Relaxed structures: Sn2GeTe3

Biaxial strain was applied to Sn2GeTe3 in the (0001) plane. Positive strain is tensile. Indices refer to the conventional cell of the ordered crystal (P-3m1). On the cubic axes of the simpler crystal in which Ge and Sn aren't told apart, (0001) is of the type {111}. The atoms and the rest of the lattice relaxed, so that the only stress is the imposed one.

Sn2GeTe3 (P-3m1), -2% biaxial strain in the (0001) plane, relaxed in PBEsol (VASP):
{"group": "P-3m1", "cell": {"a": 4.235, "c": 11.057}, "sites": [["Ge", "1b", 0, 0, 0.5], ["Sn", "2d", "1/3", "2/3", 0.8257], ["Te", "1a", 0, 0, 0], ["Te", "2d", "1/3", "2/3", 0.3498]]}

Sn2GeTe3 (P-3m1), -1% biaxial strain in the (0001) plane, relaxed in PBEsol (VASP):
{"group": "P-3m1", "cell": {"a": 4.278, "c": 10.955}, "sites": [["Ge", "1b", 0, 0, 0.5], ["Sn", "2d", "1/3", "2/3", 0.8257], ["Te", "1a", 0, 0, 0], ["Te", "2d", "1/3", "2/3", 0.3496]]}

Sn2GeTe3 (P-3m1), +1% biaxial strain in the (0001) plane, relaxed in PBEsol (VASP):
{"group": "P-3m1", "cell": {"a": 4.365, "c": 10.737}, "sites": [["Ge", "1b", 0, 0, 0.5], ["Sn", "2d", "1/3", "2/3", 0.8256], ["Te", "1a", 0, 0, 0], ["Te", "2d", "1/3", "2/3", 0.3495]]}

Sn2GeTe3 (P-3m1), +2% biaxial strain in the (0001) plane, relaxed in PBEsol (VASP):
{"group": "P-3m1", "cell": {"a": 4.408, "c": 10.586}, "sites": [["Ge", "1b", 0, 0, 0.5], ["Sn", "2d", "1/3", "2/3", 0.8254], ["Te", "1a", 0, 0, 0], ["Te", "2d", "1/3", "2/3", 0.3494]]}

Sn2GeTe3 (P-3m1), +2% biaxial strain in the (0001) plane, other dimensions held, relaxed in PBEsol (VASP):
{"group": "P-3m1", "cell": {"a": 4.408, "c": 10.85}, "sites": [["Ge", "1b", 0, 0, 0.5], ["Sn", "2d", "1/3", "2/3", 0.8257], ["Te", "1a", 0, 0, 0], ["Te", "2d", "1/3", "2/3", 0.3494]]}
